Relaxed structures: GaN

In GaN, a fraction x of the Ga atoms was replaced by Al. Every composition used one cell of 8 atoms with 4 of these sites, and the atoms and the lattice relaxed.

AlGa3N4 (P-43m), relaxed in PBE (CP2K):
{"group": "P-43m", "cell": {"a": 4.524}, "sites": [["Al", "1a", 0, 0, 0], ["Ga", "3c", 0, 0.5, 0.5], ["N", "4e", 0.2437, 0.2437, 0.7563]]}
